Relaxed structures: Sc2InGaN4

In Sc2InGaN4, one Ga atom in 4 was replaced by Ti, Co or Cd. All runs used one cell of 32 atoms, in which the atoms and the lattice relaxed.

Ti substituting for Ga in Sc2InGaN4 (I4/mmm), 1 in 4, relaxed in PBE (Quantum ESPRESSO):
{"group": "Imm2", "cell": {"a": 6.443, "b": 17.919, "c": 6.444}, "sites": [["Ga", "2b", 0, 0.5, 0.4531], ["Ga", "4d", 0, 0.2501, 0.0191], ["In", "2a", 0, 0, 0.9941], ["In", "2b", 0, 0.5, 0.986], ["In", "4d", 0, 0.2491, 0.5069], ["N", "4c", 0.2253, 0, 0.2726], ["N", "4c", 0.2476, 0.5, 0.2478], ["N", "4d", 0, 0.1171, 0.5045], ["N", "4d", 0, 0.1312, 0.9978], ["N", "4d", 0, 0.3682, 0.9973], ["N", "4d", 0, 0.3865, 0.5047], ["N", "8e", 0.2413, 0.2498, 0.2454], ["Sc", "8e", 0.2485, 0.1252, 0.7503], ["Sc", "8e", 0.2485, 0.3749, 0.7503], ["Ti", "2a", 0, 0, 0.4825]]}

Co substituting for Ga in Sc2InGaN4 (I4/mmm), 1 in 4, relaxed in PBE (Quantum ESPRESSO):
32
Lattice="-6.4098 -0.0003 0 0.0003 6.416 0 -3.2051 -3.2082 -8.9247" pbc="T T T"
Sc -6.391 0.032 -8.892
Sc -3.244 0.039 -8.893
Sc -6.396 3.199 -8.873
Sc -3.237 3.191 -8.874
N -4.827 1.586 -8.805
N -8.034 -1.644 -8.676
In -4.829 -1.6 -6.683
Ga -8.03 -1.271 -6.683
N -6.428 0.034 -6.683
N -3.232 0.022 -6.683
Co -4.823 1.605 -6.683
In -8.033 1.73 -6.683
N -6.235 3.029 -6.683
N -3.42 3.038 -6.683
N -8.034 -1.644 -4.69
N -4.827 1.586 -4.561
Sc -6.39 0.032 -4.473
Sc -3.244 0.039 -4.472
Sc -6.396 3.199 -4.492
Sc -3.237 3.191 -4.492
N -1.642 1.6 -4.331
N -4.847 4.814 -4.328
N -3.254 -0.051 -2.222
N -6.471 0.056 -2.222
In -4.783 1.604 -2.207
Ga -1.491 1.605 -2.221
N -6.459 3.157 -2.219
N -3.266 3.264 -2.219
Ga -4.696 4.812 -2.219
In -1.578 4.812 -2.234
N -1.643 1.606 -0.113
N -4.847 4.808 -0.11

Cd substituting for Ga in Sc2InGaN4 (I4/mmm), 1 in 4, relaxed in PBE (Quantum ESPRESSO):
32
Lattice="-6.4158 0 0 0 6.4196 0.0011 -3.2079 -3.2114 -9.1449" pbc="T T T"
N -8.023 -1.606 -9.143
Ga -8.022 -1.608 -6.861
In -4.811 -1.608 -6.861
N -6.535 -0.129 -6.866
N -3.086 -0.119 -6.866
In -8.018 1.602 -6.86
Cd -4.815 1.602 -6.86
N -6.535 3.333 -6.855
N -3.086 3.323 -6.855
Sc -6.447 0.003 -4.563
Sc -3.218 -0.031 -4.564
N -4.814 1.606 -4.573
N -1.607 4.81 -4.578
N -1.587 1.591 -4.459
Sc -6.426 3.224 -4.533
Sc -3.199 3.208 -4.534
N -4.796 4.824 -4.458
N -6.466 0.041 -2.289
N -3.258 -0.046 -2.288
Ga -1.735 1.484 -2.288
In -4.85 1.648 -2.281
N -3.07 3.046 -2.288
N -6.278 3.369 -2.288
In -1.642 4.767 -2.295
Ga -4.943 4.931 -2.288
N -1.588 1.591 -0.117
N -4.795 4.823 -0.117
Sc -0.01 0.026 -0.013
Sc -6.407 3.207 -0.042
Sc -3.218 3.191 -0.042
N -1.606 4.809 -0.003
Sc -3.239 6.412 -0.013
